Relaxed structures: FeCo3Pd3

Hydrostatic pressure was applied to FeCo3Pd3. The atoms and the lattice relaxed at each pressure.

FeCo3Pd3 (Imm2), spin-polarized, relaxed in r2SCAN (VASP) (doubtful: it relaxed to a cell whose proportions differ from the given one's by over 8%):
{"group": "Imm2", "cell": {"a": 2.766, "b": 3.353, "c": 19.78}, "sites": [["Co", "2a", 0, 0, 0.2767], ["Co", "2a", 0, 0, 0.4242], ["Co", "2a", 0, 0, 0.7181], ["Fe", "2a", 0, 0, 0.1536], ["Pd", "2a", 0, 0, 0.5816], ["Pd", "2a", 0, 0, 0.8514], ["Pd", "2a", 0, 0, 0.9945]]}

FeCo3Pd3 (Imm2), at 4 GPa, spin-polarized, relaxed in PBEsol (VASP):
{"group": "Imm2", "cell": {"a": 2.624, "b": 3.521, "c": 18.592}, "sites": [["Co", "2a", 0, 0, 0.2779], ["Co", "2a", 0, 0, 0.4255], ["Co", "2a", 0, 0, 0.7181], ["Fe", "2a", 0, 0, 0.152], ["Pd", "2a", 0, 0, 0.579], ["Pd", "2a", 0, 0, 0.8521], ["Pd", "2a", 0, 0, 0.9955]]}

FeCo3Pd3 (Imm2), at 4 GPa, spin-polarized, relaxed in r2SCAN (VASP) (doubtful: it relaxed to a cell whose proportions differ from the given one's by over 8%):
{"group": "Imm2", "cell": {"a": 2.737, "b": 3.358, "c": 19.544}, "sites": [["Co", "2a", 0, 0, 0.2768], ["Co", "2a", 0, 0, 0.4244], ["Co", "2a", 0, 0, 0.7181], ["Fe", "2a", 0, 0, 0.1533], ["Pd", "2a", 0, 0, 0.5812], ["Pd", "2a", 0, 0, 0.8515], ["Pd", "2a", 0, 0, 0.9947]]}

FeCo3Pd3 (Imm2), at 8 GPa, spin-polarized, relaxed in PBEsol (VASP):
{"group": "Imm2", "cell": {"a": 2.61, "b": 3.503, "c": 18.479}, "sites": [["Co", "2a", 0, 0, 0.278], ["Co", "2a", 0, 0, 0.4254], ["Co", "2a", 0, 0, 0.718], ["Fe", "2a", 0, 0, 0.1519], ["Pd", "2a", 0, 0, 0.579], ["Pd", "2a", 0, 0, 0.8521], ["Pd", "2a", 0, 0, 0.9956]]}

FeCo3Pd3 (Imm2), at 8 GPa, spin-polarized, relaxed in r2SCAN (VASP) (doubtful: the cell's symmetry or starting geometry may have kept it from a lower structure):
{"group": "Imm2", "cell": {"a": 2.655, "b": 3.493, "c": 18.86}, "sites": [["Co", "2a", 0, 0, 0.2775], ["Co", "2a", 0, 0, 0.4249], ["Co", "2a", 0, 0, 0.7182], ["Fe", "2a", 0, 0, 0.1521], ["Pd", "2a", 0, 0, 0.5794], ["Pd", "2a", 0, 0, 0.8525], ["Pd", "2a", 0, 0, 0.9954]]}

FeCo3Pd3 (Imm2), at 12 GPa, spin-polarized, relaxed in PBEsol (VASP):
{"group": "Imm2", "cell": {"a": 2.598, "b": 3.485, "c": 18.375}, "sites": [["Co", "2a", 0, 0, 0.2781], ["Co", "2a", 0, 0, 0.4254], ["Co", "2a", 0, 0, 0.7179], ["Fe", "2a", 0, 0, 0.1518], ["Pd", "2a", 0, 0, 0.5789], ["Pd", "2a", 0, 0, 0.8521], ["Pd", "2a", 0, 0, 0.9957]]}

FeCo3Pd3 (Imm2), at 12 GPa, spin-polarized, relaxed in r2SCAN (VASP) (doubtful: the cell's symmetry or starting geometry may have kept it from a lower structure):
{"group": "Imm2", "cell": {"a": 2.643, "b": 3.47, "c": 18.749}, "sites": [["Co", "2a", 0, 0, 0.2779], ["Co", "2a", 0, 0, 0.4249], ["Co", "2a", 0, 0, 0.7182], ["Fe", "2a", 0, 0, 0.152], ["Pd", "2a", 0, 0, 0.5793], ["Pd", "2a", 0, 0, 0.8525], ["Pd", "2a", 0, 0, 0.9953]]}
